Relaxed structures: Hf2Mn

One point defect at a time was put into Hf2Mn: Hf vacancy (6-fold site); Hf vacancy (14-fold site); Mn-on-Hf antisite (14-fold site). The perfect cell has 24 atoms. Its lattice was held, and the atoms relaxed.

A neutral Hf vacancy (6-fold site) in Hf2Mn (Fd-3m), 24-atom cell, relaxed in PBEsol:
{"group": "R-3m", "cell": {"a": 8.383, "c": 20.535}, "sites": [["Hf", "9e", 0, 0.5, 0], ["Hf", "18h", 0.0749, 0.5374, 0.8548], ["Hf", "18h", 0.0808, 0.5404, 0.6039], ["Mn", "6c", 0, 0, 0.2926], ["Mn", "18h", 0.1071, 0.2143, 0.5917]]}

A neutral Hf vacancy (14-fold site) in Hf2Mn (Fd-3m), 24-atom cell, spin-polarized, relaxed in PBEsol:
{"group": "Imm2", "cell": {"a": 8.383, "b": 8.383, "c": 11.856}, "sites": [["Hf", "2a", 0, 0, 0.3113], ["Hf", "2b", 0, 0.5, 0.5513], ["Hf", "2b", 0, 0.5, 0.9409], ["Hf", "4c", 0.2304, 0, 0.869], ["Hf", "4d", 0, 0.248, 0.1293], ["Hf", "8e", 0.1843, 0.3129, 0.7462], ["Hf", "8e", 0.1864, 0.1916, 0.4978], ["Mn", "4c", 0.1604, 0.5, 0.1674], ["Mn", "4c", 0.1728, 0, 0.0859], ["Mn", "4d", 0, 0.1844, 0.9265], ["Mn", "4d", 0, 0.3345, 0.3377]]}
